Relaxed structures: Ag

In pure Ag, one Ag atom in 27 was replaced by Pt or Au. All runs used one cell of 27 atoms, in which the atoms and the lattice relaxed.

Pt substituting for Ag in Ag (Fm-3m), 1 in 27, relaxed in PBE (VASP):
{"group": "Fm-3m", "cell": {"a": 12.404}, "sites": [["Ag", "24e", 0, 0, 0.3336], ["Ag", "32f", 0.1666, 0.1666, 0.3334], ["Ag", "48h", 0, 0.1657, 0.1657], ["Pt", "4a", 0, 0, 0]]}

Au substituting for Ag in Ag (Fm-3m), 1 in 27, relaxed in PBE (VASP):
{"group": "Fm-3m", "cell": {"a": 12.436}, "sites": [["Ag", "24e", 0, 0, 0.3337], ["Ag", "32f", 0.1667, 0.1667, 0.3333], ["Ag", "48h", 0, 0.1668, 0.1668], ["Au", "4a", 0, 0, 0]]}
